Relaxed structures: Hf2Zr2C3N

Films of Hf2Zr2C3N with (11-20) faces were cut to different thicknesses. Each has the bulk's composition, and bare surfaces. Indices refer to the conventional cell of the ordered crystal (R-3m). The in-plane lattice was held at the bulk's, and all atoms relaxed.

Hf2Zr2C3N (R-3m), relaxed in PBEsol (VASP):
{"group": "R-3m", "cell": {"a": 3.265, "c": 31.951}, "sites": [["C", "3b", 0, 0, 0.5], ["C", "6c", 0, 0, 0.2529], ["Hf", "6c", 0, 0, 0.3755], ["N", "3a", 0, 0, 0], ["Zr", "6c", 0, 0, 0.125]]}

The (11-20) surface of Hf2Zr2C3N (R-3m), 4.9 Å film, relaxed in PBEsol (VASP):
24
Lattice="10.8157 0 0 -0.9856 5.5684 0 0 0 16.2649" pbc="T T F"
C 5.408 0 6.548
C 2.358 1.297 6.512
C 7.473 4.271 6.512
Hf 9.408 0.762 6.636
Zr 6.403 2.1 6.587
Zr 3.427 3.468 6.587
Hf 0.422 4.807 6.636
N -0.493 2.784 6.663
N 0 0 8.132
Zr 3.912 0.67 8.132
C 7.923 1.423 8.132
Hf 0.999 2.065 8.132
C 4.915 2.784 8.132
Hf 8.831 3.503 8.132
C 1.908 4.145 8.132
Zr 5.918 4.898 8.132
Hf 9.408 0.762 9.629
N -0.493 2.784 9.602
Hf 0.422 4.807 9.629
C 5.408 0 9.717
Zr 6.403 2.1 9.678
Zr 3.427 3.468 9.678
C 2.358 1.297 9.753
C 7.473 4.271 9.753

The (11-20) surface of Hf2Zr2C3N (R-3m), 6.5 Å film, relaxed in PBEsol (VASP):
32
Lattice="10.8157 0 0 -0.9856 5.5684 0 0 0 17.8974" pbc="T T F"
C 5.408 0 6.594
C 2.339 1.303 6.58
Zr 6.389 2.077 6.6
Zr 3.441 3.491 6.6
C 7.491 4.265 6.58
Hf 9.387 0.723 6.681
N -0.493 2.784 6.747
Hf 0.443 4.846 6.681
Zr 3.923 0.684 8.042
C 7.905 1.415 8.037
Hf 1.006 2.075 8.035
C 4.915 2.784 8.017
Hf 8.824 3.494 8.035
C 1.925 4.153 8.037
Zr 5.908 4.884 8.042
N 0 0 8.064
N -0.493 2.784 9.833
C 5.408 0 9.88
Hf 9.317 0.709 9.862
C 2.418 1.369 9.86
Zr 6.4 2.1 9.855
Zr 3.43 3.469 9.855
C 7.412 4.199 9.86
Hf 0.513 4.859 9.862
N 0 0 11.151
Hf 0.936 2.061 11.217
Hf 8.895 3.507 11.217
Zr 3.934 0.707 11.297
C 7.984 1.481 11.318
C 4.915 2.784 11.303
C 1.846 4.087 11.318
Zr 5.896 4.861 11.297

The (11-20) surface of Hf2Zr2C3N (R-3m), 8.2 Å film, relaxed in PBEsol (VASP):
40
Lattice="10.8157 0 0 -0.9856 5.5684 0 0 0 19.5298" pbc="T T F"
C 5.408 0 6.535
C 2.309 1.295 6.532
C 7.522 4.274 6.532
Zr 6.406 2.079 6.583
Zr 3.424 3.489 6.583
Hf 9.416 0.746 6.693
N -0.493 2.784 6.732
Hf 0.414 4.822 6.693
C 4.915 2.784 8.019
N 0 0 8.145
Zr 3.924 0.682 8.08
C 7.913 1.417 8.078
Hf 1.011 2.074 8.109
Hf 8.819 3.495 8.109
C 1.918 4.152 8.078
Zr 5.906 4.887 8.08
C 5.408 0 9.765
Hf 9.333 0.71 9.765
C 2.414 1.359 9.765
Zr 6.392 2.103 9.765
N -0.493 2.784 9.765
Zr 3.438 3.465 9.765
C 7.416 4.209 9.765
Hf 0.497 4.858 9.765
N 0 0 11.385
Zr 3.924 0.682 11.45
Hf 1.011 2.074 11.421
Hf 8.819 3.495 11.421
Zr 5.906 4.887 11.45
C 7.913 1.417 11.452
C 4.915 2.784 11.511
C 1.918 4.152 11.452
Hf 9.416 0.746 12.837
N -0.493 2.784 12.798
Hf 0.414 4.822 12.837
Zr 6.406 2.079 12.947
Zr 3.424 3.489 12.947
C 5.408 0 12.995
C 2.309 1.295 12.998
C 7.522 4.274 12.998
